Relaxed structures: GaF3

In GaF3, every F atom was replaced by Cl or Br. Each began in the structure of GaF3, and the atoms and the lattice relaxed within its symmetry.

GaF3 (R-3c), relaxed in LDA (SIESTA):
{"group": "R-3c", "cell": {"a": 4.731, "c": 13.096}, "sites": [["F", "18e", 0, 0.347, 0.75], ["Ga", "6b", 0, 0, 0]]}

GaCl3 (R-3c), relaxed in PBEsol (Quantum ESPRESSO):
{"group": "R-3c", "cell": {"a": 5.978, "c": 16.152}, "sites": [["Cl", "18e", 0, 0.3431, 0.75], ["Ga", "6b", 0, 0, 0]]}

GaCl3 (R-3c), relaxed in LDA (SIESTA):
{"group": "R-3c", "cell": {"a": 5.859, "c": 16.047}, "sites": [["Cl", "18e", 0, 0.3294, 0.25], ["Ga", "6b", 0, 0, 0]]}

GaBr3 (R-3c), relaxed in PBEsol (Quantum ESPRESSO):
{"group": "R-3c", "cell": {"a": 6.396, "c": 17.273}, "sites": [["Br", "18e", 0, 0.34, 0.75], ["Ga", "6b", 0, 0, 0]]}

GaBr3 (R-3c), relaxed in LDA (SIESTA):
{"group": "R-3c", "cell": {"a": 6.271, "c": 17.176}, "sites": [["Br", "18e", 0, 0.3283, 0.25], ["Ga", "6b", 0, 0, 0]]}
